Relaxed structures: LuScTa2Se8

Biaxial strain was applied to LuScTa2Se8 in the (010) plane. Positive strain is tensile. Indices refer to the conventional cell of the ordered crystal (Cm). The atoms and the rest of the lattice relaxed, so that the only stress is the imposed one.

LuScTa2Se8 (Cm), unstable to distortion according to a learned potential, relaxed in PBE (VASP):
{"group": "Cm", "cell": {"a": 19.304, "b": 5.021, "c": 6.853, "beta": 93.29}, "sites": [["Lu", "2a", 0.2841, 0.5, 0.0956], ["Sc", "2a", 0.2276, 0, 0.5539], ["Se", "2a", 0.0208, 0.5, 0.5889], ["Se", "2a", 0.1042, 0, 0.3509], ["Se", "2a", 0.1481, 0.5, 0.9362], ["Se", "2a", 0.2167, 0.5, 0.4465], ["Se", "2a", 0.2825, 0, 0.9113], ["Se", "2a", 0.3481, 0, 0.3889], ["Se", "2a", 0.3892, 0.5, 0.8136], ["Se", "2a", 0.4767, 0, 0.0814], ["Ta", "2a", 0.0895, 0.5, 0.2388], ["Ta", "2a", 0.4126, 0, 0.7273]]}

LuScTa2Se8 (Cm), -3% biaxial strain in the (010) plane, relaxed in PBE (VASP):
{"group": "Cm", "cell": {"a": 18.724, "b": 5.117, "c": 6.647, "beta": 93.28}, "sites": [["Lu", "2a", 0.2871, 0.5, 0.0936], ["Sc", "2a", 0.2238, 0, 0.5476], ["Se", "2a", 0.024, 0.5, 0.5964], ["Se", "2a", 0.0996, 0, 0.3419], ["Se", "2a", 0.1482, 0.5, 0.9302], ["Se", "2a", 0.2209, 0.5, 0.457], ["Se", "2a", 0.2793, 0, 0.9135], ["Se", "2a", 0.3484, 0, 0.3815], ["Se", "2a", 0.3912, 0.5, 0.8034], ["Se", "2a", 0.4749, 0, 0.0881], ["Ta", "2a", 0.0915, 0.5, 0.2477], ["Ta", "2a", 0.411, 0, 0.7323]]}

LuScTa2Se8 (Cm), -1.5% biaxial strain in the (010) plane, relaxed in PBE (VASP):
{"group": "Cm", "cell": {"a": 19.014, "b": 5.069, "c": 6.75, "beta": 93.28}, "sites": [["Lu", "2a", 0.2854, 0.5, 0.0948], ["Sc", "2a", 0.2259, 0, 0.5512], ["Se", "2a", 0.0225, 0.5, 0.5924], ["Se", "2a", 0.1022, 0, 0.3471], ["Se", "2a", 0.148, 0.5, 0.9329], ["Se", "2a", 0.2186, 0.5, 0.4517], ["Se", "2a", 0.2811, 0, 0.9126], ["Se", "2a", 0.3484, 0, 0.3849], ["Se", "2a", 0.3899, 0.5, 0.8086], ["Se", "2a", 0.4757, 0, 0.0846], ["Ta", "2a", 0.0903, 0.5, 0.2429], ["Ta", "2a", 0.4119, 0, 0.7295]]}

LuScTa2Se8 (Cm), +1.5% biaxial strain in the (010) plane, relaxed in PBE (VASP):
{"group": "Cm", "cell": {"a": 19.593, "b": 4.975, "c": 6.956, "beta": 93.28}, "sites": [["Lu", "2a", 0.283, 0.5, 0.0955], ["Sc", "2a", 0.2288, 0, 0.5554], ["Se", "2a", 0.019, 0.5, 0.5864], ["Se", "2a", 0.1056, 0, 0.3539], ["Se", "2a", 0.1483, 0.5, 0.9397], ["Se", "2a", 0.2153, 0.5, 0.4409], ["Se", "2a", 0.2832, 0, 0.9093], ["Se", "2a", 0.3477, 0, 0.3936], ["Se", "2a", 0.389, 0.5, 0.8186], ["Se", "2a", 0.478, 0, 0.079], ["Ta", "2a", 0.0889, 0.5, 0.2352], ["Ta", "2a", 0.413, 0, 0.7257]]}

LuScTa2Se8 (Cm), +3% biaxial strain in the (010) plane, relaxed in PBE (VASP):
{"group": "Cm", "cell": {"a": 19.882, "b": 4.931, "c": 7.059, "beta": 93.28}, "sites": [["Lu", "2a", 0.282, 0.5, 0.0944], ["Sc", "2a", 0.2297, 0, 0.5559], ["Se", "2a", 0.017, 0.5, 0.5852], ["Se", "2a", 0.1064, 0, 0.3562], ["Se", "2a", 0.1487, 0.5, 0.9428], ["Se", "2a", 0.2145, 0.5, 0.4349], ["Se", "2a", 0.2833, 0, 0.9069], ["Se", "2a", 0.3473, 0, 0.3992], ["Se", "2a", 0.3892, 0.5, 0.824], ["Se", "2a", 0.4797, 0, 0.0774], ["Ta", "2a", 0.0889, 0.5, 0.2316], ["Ta", "2a", 0.4132, 0, 0.7247]]}

LuScTa2Se8 (Cm), +3% biaxial strain in the (010) plane, other dimensions held, relaxed in PBE (VASP):
{"group": "Cm", "cell": {"a": 19.882, "b": 5.021, "c": 7.059, "beta": 93.28}, "sites": [["Lu", "2a", 0.28, 0.5, 0.0847], ["Sc", "2a", 0.2302, 0, 0.5507], ["Se", "2a", 0.0173, 0.5, 0.5897], ["Se", "2a", 0.1073, 0, 0.3525], ["Se", "2a", 0.1469, 0.5, 0.9428], ["Se", "2a", 0.2161, 0.5, 0.4332], ["Se", "2a", 0.2825, 0, 0.9055], ["Se", "2a", 0.3487, 0, 0.4038], ["Se", "2a", 0.3892, 0.5, 0.824], ["Se", "2a", 0.4798, 0, 0.0816], ["Ta", "2a", 0.0891, 0.5, 0.2358], ["Ta", "2a", 0.413, 0, 0.7289]]}
